Crystal record: Ti2TaCo6Pt3 (Pmm2)

The starting structure is that of TiCo3 (Pm-3m), with 1/3 of the Co replaced by Pt and 1/3 of the Ti replaced by Ta in one ordered arrangement.

How was it computed?
We optimised the atoms and lattice with plane-wave LDA, keeping the symmetry. For comparison we relaxed it with the machine-learned potential PET-OMat-S and r2SCAN.

Computing times, on virtual CPUs of a shared Intel Xeon (Granite Rapids) server
Method | k-points | One run
LDA | 9×8×3 | 2.1 min on 2 CPUs
r2SCAN | 9×8×3 | 2.2 min on 2 CPUs
PET-OMat-S | n/a | under 1 s on 1 CPU
One run is the wall time to compute the 12-atom cell from scratch, at fixed geometry with those k-points, plus any analysis of its bands, orbitals and charges, which differs between methods.

The density of states is a broadened average over interpolated bands, and can be 20% or more from the value at the Fermi level itself. The properties listed below are for a state with no moment on Co.

Where are the atoms?
{"space_group": "Pmm2 (No. 25)", "abc_angstrom": [3.638, 3.686, 10.896], "angles": [90, 90, 90], "sites": [["Ti", "1a", 0, 0, 0.9879], ["Ti", "1a", 0, 0, 0.6586], ["Co", "1d", 0.5, 0.5, 0.9932], ["Co", "1d", 0.5, 0.5, 0.3461], ["Co", "1c", 0.5, 0, 0.507], ["Co", "1b", 0, 0.5, 0.5065], ["Co", "1d", 0.5, 0.5, 0.6598], ["Co", "1c", 0.5, 0, 0.827], ["Ta", "1a", 0, 0, 0.3539], ["Pt", "1c", 0.5, 0, 0.1667], ["Pt", "1b", 0, 0.5, 0.1674], ["Pt", "1b", 0, 0.5, 0.8258]]}

What does the calculation predict?
Method | Formation energy (eV/atom) | Volume per atom (Å³) | Bulk modulus (GPa) | Density of states within 0.4 eV of E_F (states/eV per atom)
LDA | −0.528 | 12.18 | n/a | 0.90
PET-OMat-S | −0.469 | 13.03 | 200 | n/a
r2SCAN | −0.363 | 12.66 | n/a | 0.78

It has no band gap in LDA, and the states at the Fermi level are mainly Co d.

What is known of its stability?
At 0 K, PET-OMat-S finds no imaginary vibration in a supercell of 48 atoms.